Relaxed structures: RhSn2

In RhSn2, a fraction x of the Sn atoms was replaced by In. Every composition used one cell of 6 atoms with 4 of these sites, and the atoms and the lattice relaxed.

RhSn2 (I4/mcm), relaxed in BEEF-vdW (VASP):
{"group": "I4/mcm", "cell": {"a": 6.534, "c": 5.798}, "sites": [["Rh", "4a", 0, 0, 0.25], ["Sn", "8h", 0.1625, 0.3375, 0.5]]}

RhSn2 (I4/mcm), relaxed in optB88-vdW (CP2K):
{"group": "I4/mcm", "cell": {"a": 6.621, "c": 5.844}, "sites": [["Rh", "4a", 0, 0, 0.25], ["Sn", "8h", 0.1607, 0.3393, 0.5]]}

Rh2InSn3 (Fmm2), relaxed in BEEF-vdW (VASP):
{"group": "Fmm2", "cell": {"a": 5.753, "b": 9.352, "c": 9.186}, "sites": [["In", "4a", 0, 0, 0.163], ["Rh", "8b", 0.25, 0.25, 0.2501], ["Sn", "4a", 0, 0, 0.8359], ["Sn", "8c", 0, 0.1624, 0.5004]]}

Rh2InSn3 (Fmm2), relaxed in HSE06 (our DFT code):
{"group": "Fmm2", "cell": {"a": 5.66, "b": 9.173, "c": 8.998}, "sites": [["In", "4a", 0, 0, 0.1641], ["Rh", "8b", 0.25, 0.25, 0.2506], ["Sn", "4a", 0, 0, 0.8334], ["Sn", "8c", 0, 0.164, 0.5007]]}

RhInSn (Ima2), relaxed in BEEF-vdW (VASP):
{"group": "Ima2", "cell": {"a": 5.789, "b": 6.547, "c": 6.558}, "sites": [["In", "4b", 0.25, 0.1651, 0.5835], ["Rh", "4a", 0, 0, 0.2484], ["Sn", "4b", 0.25, 0.6705, 0.4181]]}

RhInSn (Ima2), relaxed in r2SCAN (our DFT code):
{"group": "Ima2", "cell": {"a": 5.723, "b": 6.431, "c": 6.442}, "sites": [["In", "4b", 0.25, 0.1662, 0.582], ["Rh", "4a", 0, 0, 0.2481], ["Sn", "4b", 0.25, 0.6727, 0.4199]]}

RhInSn (Ima2), relaxed in HSE06 (our DFT code):
{"group": "Ima2", "cell": {"a": 5.703, "b": 6.417, "c": 6.433}, "sites": [["In", "4b", 0.25, 0.167, 0.5811], ["Rh", "4a", 0, 0, 0.2476], ["Sn", "4b", 0.25, 0.6743, 0.4213]]}

RhInSn (Ima2), relaxed in optB88-vdW (CP2K):
{"group": "Ima2", "cell": {"a": 5.783, "b": 6.599, "c": 6.601}, "sites": [["In", "4b", 0.25, 0.1671, 0.5837], ["Rh", "4a", 0, 0, 0.2523], ["Sn", "4b", 0.25, 0.6647, 0.414]]}

Rh2In3Sn (Fmm2), relaxed in BEEF-vdW (VASP):
{"group": "Fmm2", "cell": {"a": 5.833, "b": 9.197, "c": 9.301}, "sites": [["In", "4a", 0, 0, 0.1669], ["In", "8c", 0, 0.1731, 0.5007], ["Rh", "8b", 0.25, 0.25, 0.2505], ["Sn", "4a", 0, 0, 0.8307]]}

Rh2In3Sn (Fmm2), relaxed in r2SCAN (our DFT code):
{"group": "Fmm2", "cell": {"a": 5.783, "b": 9.047, "c": 9.096}, "sites": [["In", "4a", 0, 0, 0.1692], ["In", "8c", 0, 0.1785, 0.5008], ["Rh", "8b", 0.25, 0.25, 0.2504], ["Sn", "4a", 0, 0, 0.8283]]}

Rh2In3Sn (Fmm2), relaxed in HSE06 (our DFT code):
{"group": "Fmm2", "cell": {"a": 5.771, "b": 9.006, "c": 9.083}, "sites": [["In", "4a", 0, 0, 0.1696], ["In", "8c", 0, 0.1777, 0.5006], ["Rh", "8b", 0.25, 0.25, 0.2503], ["Sn", "4a", 0, 0, 0.8285]]}
